Relaxed structures: NaLiC2

Films of NaLiC2 with (100) faces were cut to different thicknesses. Each has the bulk's composition, and bare surfaces. Indices refer to the conventional cell of the ordered crystal (Imm2). The in-plane lattice was held at the bulk's, and all atoms relaxed.

NaLiC2 (Imm2), relaxed in PBE (VASP):
{"group": "Imm2", "cell": {"a": 4.08, "b": 5.08, "c": 5.99}, "sites": [["C", "4d", 0, 0.1242, 0.9874], ["Li", "2b", 0, 0.5, 0.7754], ["Na", "2b", 0, 0.5, 0.2498]]}

The (100) surface of NaLiC2 (Imm2), 4.1 Å film, relaxed in PBE (VASP):
8
Lattice="5.0802 0 0 0 5.9891 0 0 0 15.0299" pbc="T T F"
Na 0 4.384 6.258
C 1.909 2.885 6.796
C 3.171 2.885 6.796
Li 0 1.824 7.131
Li 2.54 4.818 7.899
C 0.631 5.88 8.234
C 4.449 5.88 8.234
Na 2.54 1.39 8.772

The (100) surface of NaLiC2 (Imm2), 6.1 Å film, relaxed in PBE (VASP):
12
Lattice="5.0802 0 0 0 5.9891 0 0 0 17.0599" pbc="T T F"
Na 0 4.51 6.38
C 1.909 2.901 6.63
C 3.171 2.901 6.63
Li 0 1.905 6.953
Na 2.54 1.343 8.53
Li 2.54 4.384 8.53
C 0.631 5.88 8.53
C 4.449 5.88 8.53
Li 0 1.905 10.107
C 1.909 2.901 10.429
C 3.171 2.901 10.429
Na 0 4.51 10.68

The (100) surface of NaLiC2 (Imm2), 8.1 Å film, relaxed in PBE (VASP):
16
Lattice="5.0802 0 0 0 5.9891 0 0 0 19.0898" pbc="T T F"
Na 0 4.362 6.086
C 1.909 2.868 6.638
C 3.171 2.868 6.638
Li 0 1.822 7.001
Li 2.54 4.807 7.778
C 0.631 5.858 8.111
C 4.449 5.858 8.111
Na 2.54 1.501 8.801
Na 0 4.496 10.288
C 1.909 2.863 10.979
C 3.172 2.863 10.979
Li 0 1.813 11.312
Li 2.54 4.817 12.089
C 0.631 5.863 12.452
C 4.449 5.863 12.452
Na 2.54 1.368 13.004
